Computed properties of Cu2SnGeO4 (P-3m1)

Cu2SnGeO4 was modelled from Cu2PbSiO4 (P-3m1; itself made from CuAlO2 by substitution) by replacing Si by Ge, then replacing Pb by Sn.

How was it computed?
Structure relaxed by PBE in the program VASP. Relaxed separately: the machine-learned potential MACE-MPA-0.

Computing times, on virtual CPUs of a shared Intel Xeon (Granite Rapids) server
Method | k-points | One run
PBE (VASP) | 13×13×3 | not given
r2SCAN (our DFT code) | 13×13×3 | 45 s on 1 CPU
MACE-MPA-0 | n/a | under 1 s on 1 CPU
One run is the wall time to compute the 8-atom cell from scratch, at fixed geometry with those k-points, plus any analysis of its bands, orbitals and charges, which differs between methods.

A machine-learned potential finds that this structure, once disturbed, distorts and gains at least 144 meV per atom. The density of states is a broadened average over interpolated bands, and can be 20% or more from the value at the Fermi level itself.

Where are the atoms?
Trigonal, P-3m1 (No. 164), with a = 3.381 Å, c = 11.691 Å
O 2d (1/3, 2/3, 0.4133), 2d (1/3, 2/3, 0.0976)
Ge 1b (0, 0, 1/2)
Cu 2d (1/3, 2/3, 0.2567)
Sn 1a (0, 0, 0)

What is known of its stability?
At 0 K, MACE-MPA-0 finds it unstable, with imaginary vibration at the zone centre (down to 58i cm⁻¹).

What does the calculation predict?
Property | PBE | MACE-MPA-0
Formation energy (eV/atom) | −0.830 | −1.030
Volume per atom (Å³) | 14.47 | 13.74
Bulk modulus (GPa) | n/a | 106
Density of states at E_F (states/eV per atom) | 0.34 | n/a

It has no band gap in PBE.